Magnetic moments of Ru4CoSiP2 (Pbam)

The starting structure is that of Ru5Si3 (Pbam), with the Ru on one of its sites replaced by Co, and the Si on one of its sites replaced by P.

VASP relaxed the atoms and the lattice in PBE, with PBE PAW potentials (Si, P, Co, Ru_pv), a 520 eV cutoff, Gaussian smearing of 0.1 eV and 5×3×7 k-points along the computed cell's own vectors. The spins are collinear and spin–orbit coupling is left out, so no moment has an orbital part. An atom's moment is the part within a sphere round it, so the atoms' moments needn't add up to the cell's.

Computing times, on virtual CPUs of a shared server
Method | k-points | Work | Runs | Total CPU time
PBE (VASP) | 5×3×7 | 1 cell of 16 atoms, relaxed | 4 | 2.6 h
A total includes any relaxation, mostly from another method's geometry, and further runs for band edges, spin states, other properties or references, whose cells and meshes can differ.

The PBE formation energy is against the pure elements, each relaxed by the same method, and has no fitted corrections. In a test on known compounds, such values lay typically 0.05 eV per atom from measured enthalpies, and over 0.18 in one case of ten. It doesn't show whether the crystal is stable against other compounds.

The crystal is orthorhombic (Pbam). Its 16-atom cell in POSCAR format:
Ru4CoSiP2
1.0
5.2215 0 0
0 10.5065 0
0 0 3.8121
Si P Co Ru
2 4 2 8
Direct
0 0 0
0.5 0.5 0
0.4239 0.8445 0.5
0.5761 0.1555 0.5
0.9239 0.6555 0.5
0.0761 0.3445 0.5
0 0.5 0
0.5 0 0
0.1944 0.7918 0
0.8056 0.2082 0
0.6944 0.7082 0
0.3056 0.2918 0
0.3448 0.6137 0.5
0.6552 0.3863 0.5
0.8448 0.8863 0.5
0.1552 0.1137 0.5

Spin moments in μB, in the same order of atoms:
PBE: 0.00 0.00 0.00 0.00 0.00 0.00 0.00 0.00 0.00 0.00 0.00 0.00 0.00 0.00 0.00 0.00

Property | Method and value
Net spin moment of the 16-atom cell | PBE gives 0.00 μB
Formation energy | PBE gives −0.357 eV/atom
Volume | PBE gives 13.07 Å³ per atom

In PBE the state given has no atom with a moment of 0.1 μB or more, and no gap or one of under 0.1 eV. Its spins started with sizes of 2.5 μB on Co. The crystal was first relaxed from a start with parallel spins, and one other pattern of signs was then tried at that geometry. That ended with much the same moments as the first. An order that wasn't tried may lie lower. The relaxation kept the symmetry of the atoms and their starting spins. Any distortions of under 0.02 Å were then averaged out.